Relaxed structures: FeCoB2

A uniaxial stress strained FeCoB2 along [001]. Positive strain is tensile. Indices refer to the conventional cell of the ordered crystal (Pmc21). The atoms and the rest of the lattice relaxed, so that the only stress is the imposed one.

FeCoB2 (Pmc21), +0.8% uniaxial strain along [001], spin-polarized, relaxed in PBE (VASP):
{"group": "Pmc2_1", "cell": {"a": 2.997, "b": 3.941, "c": 5.333}, "sites": [["B", "2a", 0, 0.3649, 0.0343], ["B", "2b", 0.5, 0.1222, 0.9652], ["Co", "2a", 0, 0.1291, 0.6785], ["Fe", "2b", 0.5, 0.376, 0.3221]]}

FeCoB2 (Pmc21), +1.6% uniaxial strain along [001], spin-polarized, relaxed in PBE (VASP):
{"group": "Pmc2_1", "cell": {"a": 2.987, "b": 3.934, "c": 5.376}, "sites": [["B", "2a", 0, 0.3649, 0.0341], ["B", "2b", 0.5, 0.122, 0.9653], ["Co", "2a", 0, 0.1295, 0.6785], ["Fe", "2b", 0.5, 0.3755, 0.322]]}

FeCoB2 (Pmc21), +2.4% uniaxial strain along [001], spin-polarized, relaxed in PBE (VASP):
{"group": "Pmc2_1", "cell": {"a": 2.978, "b": 3.928, "c": 5.418}, "sites": [["B", "2a", 0, 0.3651, 0.034], ["B", "2b", 0.5, 0.1219, 0.9654], ["Co", "2a", 0, 0.1299, 0.6786], ["Fe", "2b", 0.5, 0.3751, 0.322]]}

FeCoB2 (Pmc21), +2.4% uniaxial strain along [001], other dimensions held, spin-polarized, relaxed in PBE (VASP):
{"group": "Pmc2_1", "cell": {"a": 3.007, "b": 3.947, "c": 5.418}, "sites": [["B", "2a", 0, 0.3642, 0.0339], ["B", "2b", 0.5, 0.1223, 0.9655], ["Co", "2a", 0, 0.1298, 0.6787], ["Fe", "2b", 0.5, 0.3754, 0.3219]]}
